Relaxed structures: Ti2Pd

In Ti2Pd, one Ti atom in 18 was replaced by Si, Y or Er. All runs used one cell of 27 atoms, in which the atoms and the lattice relaxed.

Si substituting for Ti in Ti2Pd (I4/mmm), 1 in 18, relaxed in r2SCAN:
{"group": "I4mm", "cell": {"a": 9.209, "c": 10.018}, "sites": [["Pd", "2a", 0, 0, 0.681], ["Pd", "8c", 0.1672, 0.1672, 0.1644], ["Pd", "8d", 0, 0.3326, 0.6689], ["Si", "2a", 0, 0, 0.3286], ["Ti", "2a", 0, 0, 0.0081], ["Ti", "8c", 0.1617, 0.1617, 0.4984], ["Ti", "8c", 0.1665, 0.1665, 0.8346], ["Ti", "8d", 0, 0.33, 0.3277], ["Ti", "8d", 0, 0.3363, 0.0017]]}

Si substituting for Ti in Ti2Pd (I4/mmm), 1 in 18, relaxed in PBEsol:
{"group": "I4mm", "cell": {"a": 9.18, "c": 9.843}, "sites": [["Pd", "2a", 0, 0, 0.6806], ["Pd", "8c", 0.1671, 0.1671, 0.1645], ["Pd", "8d", 0, 0.3323, 0.6686], ["Si", "2a", 0, 0, 0.3281], ["Ti", "2a", 0, 0, 0.0072], ["Ti", "8c", 0.1618, 0.1618, 0.4985], ["Ti", "8c", 0.1669, 0.1669, 0.8345], ["Ti", "8d", 0, 0.3303, 0.3284], ["Ti", "8d", 0, 0.3361, 0.0015]]}

Si substituting for Ti in Ti2Pd (I4/mmm), 1 in 18, relaxed in HSE06:
{"group": "I4mm", "cell": {"a": 9.042, "c": 10.369}, "sites": [["Pd", "2a", 0, 0, 0.6819], ["Pd", "8c", 0.1678, 0.1678, 0.1632], ["Pd", "8d", 0, 0.3319, 0.6709], ["Si", "2a", 0, 0, 0.3279], ["Ti", "2a", 0, 0, 0.0077], ["Ti", "8c", 0.161, 0.161, 0.4964], ["Ti", "8c", 0.1658, 0.1658, 0.8365], ["Ti", "8d", 0, 0.3307, 0.3272], ["Ti", "8d", 0, 0.3373, 0.0014]]}

Y substituting for Ti in Ti2Pd (I4/mmm), 1 in 18, relaxed in r2SCAN:
{"group": "I4mm", "cell": {"a": 9.391, "c": 10.016}, "sites": [["Pd", "2a", 0, 0, 0.6681], ["Pd", "8c", 0.1781, 0.1781, 0.1613], ["Pd", "8d", 0, 0.331, 0.6681], ["Ti", "2a", 0, 0, 0.0004], ["Ti", "8c", 0.1661, 0.1661, 0.8334], ["Ti", "8c", 0.1681, 0.1681, 0.5041], ["Ti", "8d", 0, 0.3328, 0.0052], ["Ti", "8d", 0, 0.3389, 0.3323], ["Y", "2a", 0, 0, 0.3141]]}

Y substituting for Ti in Ti2Pd (I4/mmm), 1 in 18, relaxed in PBEsol:
{"group": "I4mm", "cell": {"a": 9.343, "c": 9.864}, "sites": [["Pd", "2a", 0, 0, 0.6677], ["Pd", "8c", 0.1781, 0.1781, 0.162], ["Pd", "8d", 0, 0.3303, 0.6677], ["Ti", "2a", 0, 0, 0.0018], ["Ti", "8c", 0.1657, 0.1657, 0.8338], ["Ti", "8c", 0.1681, 0.1681, 0.5035], ["Ti", "8d", 0, 0.3331, 0.0049], ["Ti", "8d", 0, 0.3385, 0.3318], ["Y", "2a", 0, 0, 0.3152]]}

Y substituting for Ti in Ti2Pd (I4/mmm), 1 in 18, relaxed in HSE06:
{"group": "I4mm", "cell": {"a": 9.307, "c": 10.159}, "sites": [["Pd", "2a", 0, 0, 0.6694], ["Pd", "8c", 0.1778, 0.1778, 0.1605], ["Pd", "8d", 0, 0.3319, 0.6685], ["Ti", "2a", 0, 0, 0.9989], ["Ti", "8c", 0.1664, 0.1664, 0.8341], ["Ti", "8c", 0.1679, 0.1679, 0.5037], ["Ti", "8d", 0, 0.3324, 0.0043], ["Ti", "8d", 0, 0.339, 0.3338], ["Y", "2a", 0, 0, 0.3127]]}
